Crystal record: LaNiRuGe2 (P4/nmm)

LaNiRuGe2 was built from LaNiRuSn2 (P4/nmm) by replacing Sn by Ge.

r2SCAN: meta-GGA DFT (VASP), gave the structure
PBEsol: plane-wave DFT (VASP), relaxed for itself
PET-OMat-S: machine-learned potential, relaxed for itself

Computing times, on virtual CPUs of a shared Intel Xeon server
Method | k-points | One run
r2SCAN (VASP) | 7×7×3 | 3.2 min on 6 CPUs
PBEsol (VASP) | 7×7×3 | 2.6 min on 2 CPUs
r2SCAN-L (VASP) | 7×7×3 | 30 min on 2 CPUs
PET-OMat-S | n/a | under 1 s on 1 CPU
One run is the wall time to compute the 10-atom cell from scratch, at fixed geometry with those k-points, plus any analysis of its bands, orbitals and charges, which differs between methods.

The properties listed below are for a state with no moment on Ni. The density of states is a broadened average over interpolated bands, and can be 20% or more from the value at the Fermi level itself.

The crystal is tetragonal (P4/nmm). Its primitive cell in extended XYZ format, in Å:
10
Lattice="4.2781 0 0 0 4.2781 0 0 0 9.7105" pbc="T T T"
Ni 2.139 0 6.005
Ni 0 2.139 3.706
Ru 0 0 0
Ru 2.139 2.139 0
Ge 0 0 4.855
Ge 2.139 2.139 4.855
Ge 2.139 0 8.485
Ge 0 2.139 1.226
La 2.139 0 2.439
La 0 2.139 7.272

At 0 K, PET-OMat-S finds no imaginary vibration in a supercell of 40 atoms.

Property | r2SCAN | PBEsol | PET-OMat-S
Formation energy (eV/atom) | −0.722 | −0.709 | −0.673
Volume per atom (Å³) | 17.77 | 17.34 | 18.06
Bulk modulus (GPa) | n/a | n/a | 115
Density of states at E_F (states/eV per atom) | 0.52 | 0.56 | n/a

It has no band gap in r2SCAN, and the states at the Fermi level are mainly Ru d and Ni d.